Relaxed structures: ScTaNb2Mn2

Biaxial strain was applied to ScTaNb2Mn2 in the (001) plane. Positive strain is tensile. Indices refer to the conventional cell of the ordered crystal (Imm2). On the tetragonal axes of the simpler crystal in which Mn and Nb aren't told apart, (001) is of the type {001}. The atoms and the rest of the lattice relaxed, so that the only stress is the imposed one.

ScTaNb2Mn2 (Imm2), -1% biaxial strain in the (001) plane, relaxed in PBEsol (GPAW):
{"group": "Imm2", "cell": {"a": 5.044, "b": 5.329, "c": 7.037}, "sites": [["Mn", "4c", 0.2491, 0.5, 0.8768], ["Nb", "4d", 0, 0.2499, 0.625], ["Sc", "2a", 0, 0, 0.0061], ["Ta", "2b", 0, 0.5, 0.2403]]}

ScTaNb2Mn2 (Imm2), -2% biaxial strain in the (001) plane, relaxed in PBEsol (GPAW):
{"group": "Imm2", "cell": {"a": 4.993, "b": 5.275, "c": 7.129}, "sites": [["Mn", "4c", 0.2494, 0.5, 0.8761], ["Nb", "4d", 0, 0.2495, 0.6254], ["Sc", "2a", 0, 0, 0.0047], ["Ta", "2b", 0, 0.5, 0.2422]]}

ScTaNb2Mn2 (Imm2), -3% biaxial strain in the (001) plane, relaxed in PBEsol (GPAW):
{"group": "Imm2", "cell": {"a": 4.942, "b": 5.222, "c": 7.222}, "sites": [["Mn", "4c", 0.2496, 0.5, 0.8756], ["Nb", "4d", 0, 0.2491, 0.6256], ["Sc", "2a", 0, 0, 0.0034], ["Ta", "2b", 0, 0.5, 0.2441]]}

ScTaNb2Mn2 (Imm2), -3% biaxial strain in the (001) plane, other dimensions held, relaxed in PBEsol (GPAW):
{"group": "Imm2", "cell": {"a": 4.942, "b": 5.222, "c": 6.947}, "sites": [["Mn", "4c", 0.2498, 0.5, 0.8763], ["Nb", "4d", 0, 0.2498, 0.6254], ["Sc", "2a", 0, 0, 0.0055], ["Ta", "2b", 0, 0.5, 0.2412]]}
